Orthorhombic In5GaN4Sb2 from first principles

This crystal was derived from In5GaAs4Sb2 (Pmm2; itself made from InAs by substitution) by replacing As by N.

Method
VASP relaxed the cell in r2SCAN, with PBE PAW potentials (N, Ga_d, In_d, Sb), a 520 eV cutoff, Gaussian smearing of 0.1 eV. A copy was also relaxed with PBEsol (VASP) and the machine-learned potential PET-MAD-S 1.6.

Computing times, on virtual CPUs of a shared AMD EPYC server
Method | k-points | One run
r2SCAN (VASP) | 8×8×2 | 3.7 min on 6 CPUs
PBEsol (VASP) | 8×8×2 | 5.3 min on 2 CPUs
HSE06 (VASP) | 5×5×1 | 10 min on 16 CPUs
PET-MAD-S 1.6 | n/a | under 1 s on 1 CPU
One run is the wall time to compute the 12-atom cell from scratch, at fixed geometry with those k-points, plus any analysis of its bands, orbitals and charges, which differs between methods.

An atom moved by 1.5 Å as the cell relaxed, so its bonds may not be those that it was built with. The cell's proportions changed by 44% as it relaxed. A machine-learned potential finds that this structure, once disturbed, distorts and gains at least 16 meV per atom. The density of states is a broadened average over interpolated bands, and can be 20% or more from the value at the Fermi level itself.

Structure
The crystal is orthorhombic (Pmm2). Its primitive cell in extended XYZ format, in Å:
12
Lattice="3.4074 0 0 0 3.4123 0 0 0 20.7616" pbc="T T T"
Ga 0 1.706 4.254
N 0 0 0.6
N 1.704 1.706 3.233
N 0 0 5.294
N 1.704 1.706 18.731
In 1.704 0 1.908
In 1.704 0 6.615
In 0 1.706 12.049
In 1.704 0 17.424
In 0 1.706 20.055
Sb 1.704 1.706 8.972
Sb 0 0 15.054

Properties
Property | r2SCAN | PBEsol | PET-MAD-S 1.6
Formation energy (eV/atom) | −0.069 | −0.012 | −0.063
Volume per atom (Å³) | 20.12 | 19.64 | 20.07
Density of states within 0.4 eV of E_F (states/eV per atom) | 0.16 | 0.17 | n/a

It has no band gap in r2SCAN. Local-orbital LDA in the program SIESTA disagrees on the formation energy, giving −0.216 eV/atom.

Stability
At 0 K, PET-MAD-S 1.6 finds a vibration that is very soft or unstable.